Relaxed structures: SrFePt

A uniaxial stress strained SrFePt along [100]. Positive strain is tensile. Indices refer to the conventional cell of the ordered crystal (Imma). The atoms and the rest of the lattice relaxed, so that the only stress is the imposed one.

SrFePt (Imma), -2.4% uniaxial strain along [100], spin-polarized, relaxed in PBEsol (VASP):
{"group": "Imma", "cell": {"a": 5.019, "b": 5.7, "c": 7.724}, "sites": [["Fe", "4c", 0.25, 0.25, 0.25], ["Pt", "4b", 0, 0, 0.5], ["Sr", "4e", 0, 0.25, 0.8758]]}

SrFePt (Imma), -1.2% uniaxial strain along [100], spin-polarized, relaxed in PBEsol (VASP):
{"group": "Imma", "cell": {"a": 5.081, "b": 5.687, "c": 7.68}, "sites": [["Fe", "4c", 0.25, 0.25, 0.25], ["Pt", "4b", 0, 0, 0.5], ["Sr", "4e", 0, 0.25, 0.8755]]}

SrFePt (Imma), +1.2% uniaxial strain along [100], spin-polarized, relaxed in PBEsol (VASP):
{"group": "Imma", "cell": {"a": 5.205, "b": 5.665, "c": 7.59}, "sites": [["Fe", "4c", 0.25, 0.25, 0.25], ["Pt", "4a", 0, 0, 0], ["Sr", "4e", 0, 0.25, 0.6251]]}

SrFePt (Imma), +2.4% uniaxial strain along [100], spin-polarized, relaxed in PBEsol (VASP):
{"group": "Imma", "cell": {"a": 5.266, "b": 5.654, "c": 7.545}, "sites": [["Fe", "4c", 0.25, 0.25, 0.25], ["Pt", "4a", 0, 0, 0], ["Sr", "4e", 0, 0.25, 0.6254]]}

SrFePt (Imma), +2.4% uniaxial strain along [100], other dimensions held, spin-polarized, relaxed in PBEsol (VASP):
{"group": "Imma", "cell": {"a": 5.266, "b": 5.676, "c": 7.635}, "sites": [["Fe", "4c", 0.25, 0.25, 0.25], ["Pt", "4a", 0, 0, 0], ["Sr", "4e", 0, 0.25, 0.6253]]}
